LiPd2VO4 (P4/nmm)

The starting structure is that of LiPd2BiO4 (P4/nmm), with Bi replaced by V.

VASP relaxed the atoms and the lattice in PBE+U, with PBE PAW potentials (Li_sv, O, V_pv, Pd), a 520 eV cutoff, Gaussian smearing of 0.05 eV, U = 3.25 eV on V d and 3×3×6 k-points along the computed cell's own vectors. r2SCAN was run once at that geometry, with no U, from the same starting spins. The spins are collinear and spin–orbit coupling is left out, so no moment has an orbital part. An atom's moment is the part within a sphere round it, so the atoms' moments needn't add up to the cell's. In a test, such moments on V to Ni lay typically 0.2 to 0.4 μB from measured ordered moments. In a test, a search of spin orders like the one below ended with antiparallel spins for three in four known antiferromagnets, and with parallel ones for seven in eight ferromagnets.

Computing times, on virtual CPUs of a shared Intel Xeon server
Method | k-points | Work | Runs | Total CPU time
PBE+U (VASP) | 3×3×6 | 1 cell of 16 atoms, relaxed | 22 | 4.5 h
r2SCAN (VASP) | 3×3×6 | 1 cell of 16 atoms, fixed geometry | 1 | 30 min
A total includes any relaxation, mostly from another method's geometry, and further runs for band edges, spin states, other properties or references, whose cells and meshes can differ.

The PBE+U formation energy is against the pure elements, each relaxed by the same method but with no U on V. It includes the fitted corrections of Wang et al. (2021) that the Materials Project uses: −0.687 eV for each O and −1.700 eV for each V. In a test on known compounds, such values lay typically 0.05 eV per atom from measured enthalpies, and over 0.18 in one case of ten. It doesn't show whether the crystal is stable against other compounds.

Net spin moment of the 16-atom cell: PBE+U gives 4.00 μB, r2SCAN gives 4.00 μB
Formation energy: PBE+U gives −1.499 eV/atom
Volume: PBE+U gives 12.46 Å³ per atom

In PBE+U the state given has parallel spins, and a gap at the computed k-points. Its spins started with sizes of 3 μB on V. The crystal was first relaxed from a start with parallel spins, and one other pattern of signs was then tried at that geometry. The first state was taken further. The other had antiparallel spins that cancel, and lay 25 meV per atom of V above it. An order that wasn't tried may lie lower. While the symmetry was kept, the lowest of these states had partly filled d levels and no gap. So it was relaxed again with no symmetry, which lets the d orbitals fill otherwise. That lowered it by 90 meV per atom, and gave the structure and values here. The orders weren't compared again. Any distortions of under 0.02 Å were then averaged out.

The crystal is tetragonal, P4/nmm (No. 129, origin choice 1), with a = 6.906 Å, c = 4.179 Å. These and the sites are of the conventional cell, and the computed one has 16 atoms.

Element | Site | Position | Spin moment in PBE+U (μB) | Spin moment in r2SCAN (μB)
Li | 2a | 0, 0, 0 | 0.00 | 0.00
O | 8i | 0, 0.2356, 0.2481 | −0.02 | −0.02
V | 2c | 0, 1/2, 0.0572 | 1.92 | 1.85
Pd | 4e | 1/4, 1/4, 1/2 | 0.00 | 0.00